Relaxed structures: La2AlLuO6

A uniaxial stress strained La2AlLuO6 along [001]. Positive strain is tensile. Indices refer to the conventional cell of the ordered crystal (Pm). The atoms and the rest of the lattice relaxed, so that the only stress is the imposed one.

La2AlLuO6 (Pm), -1% uniaxial strain along [001], relaxed in PBEsol (VASP):
{"group": "Pm", "cell": {"a": 5.864, "b": 3.851, "c": 7.64, "beta": 110.36}, "sites": [["Al", "1a", 0.2357, 0, 0.328], ["La", "1a", 0.7951, 0, 0.8234], ["La", "1b", 0.7136, 0.5, 0.224], ["Lu", "1b", 0.2651, 0.5, 0.6605], ["O", "1a", 0.371, 0, 0.596], ["O", "1a", 0.4915, 0, 0.2559], ["O", "1a", 0.9324, 0, 0.1469], ["O", "1b", 0.1721, 0.5, 0.3622], ["O", "1b", 0.5877, 0.5, 0.9005], ["O", "1b", 0.9357, 0.5, 0.7027]]}

La2AlLuO6 (Pm), +1% uniaxial strain along [001], relaxed in PBEsol (VASP):
{"group": "Pm", "cell": {"a": 5.833, "b": 3.835, "c": 7.794, "beta": 110.76}, "sites": [["Al", "1a", 0.233, 0, 0.3292], ["La", "1a", 0.8028, 0, 0.8279], ["La", "1b", 0.7063, 0.5, 0.2153], ["Lu", "1b", 0.2671, 0.5, 0.6581], ["O", "1a", 0.3763, 0, 0.5933], ["O", "1a", 0.4858, 0, 0.2541], ["O", "1a", 0.9296, 0, 0.1459], ["O", "1b", 0.1639, 0.5, 0.3635], ["O", "1b", 0.5878, 0.5, 0.8981], ["O", "1b", 0.9475, 0.5, 0.7147]]}

La2AlLuO6 (Pm), +2% uniaxial strain along [001], relaxed in PBEsol (VASP):
{"group": "Pm", "cell": {"a": 5.818, "b": 3.827, "c": 7.872, "beta": 110.95}, "sites": [["Al", "1a", 0.2319, 0, 0.3298], ["La", "1a", 0.8059, 0, 0.8297], ["La", "1b", 0.7031, 0.5, 0.2112], ["Lu", "1b", 0.2676, 0.5, 0.6569], ["O", "1a", 0.3782, 0, 0.5921], ["O", "1a", 0.4843, 0, 0.2543], ["O", "1a", 0.9287, 0, 0.1452], ["O", "1b", 0.16, 0.5, 0.3641], ["O", "1b", 0.5876, 0.5, 0.8968], ["O", "1b", 0.9527, 0.5, 0.7198]]}

La2AlLuO6 (Pm), +2% uniaxial strain along [001], other dimensions held, relaxed in PBEsol (VASP):
{"group": "Pm", "cell": {"a": 5.863, "b": 3.843, "c": 7.872, "beta": 110.93}, "sites": [["Al", "1a", 0.2317, 0, 0.3293], ["La", "1a", 0.8044, 0, 0.8285], ["La", "1b", 0.704, 0.5, 0.2107], ["Lu", "1b", 0.2676, 0.5, 0.6573], ["O", "1a", 0.3765, 0, 0.5921], ["O", "1a", 0.4843, 0, 0.2548], ["O", "1a", 0.9288, 0, 0.1452], ["O", "1b", 0.1587, 0.5, 0.3641], ["O", "1b", 0.5886, 0.5, 0.896], ["O", "1b", 0.9556, 0.5, 0.7221]]}
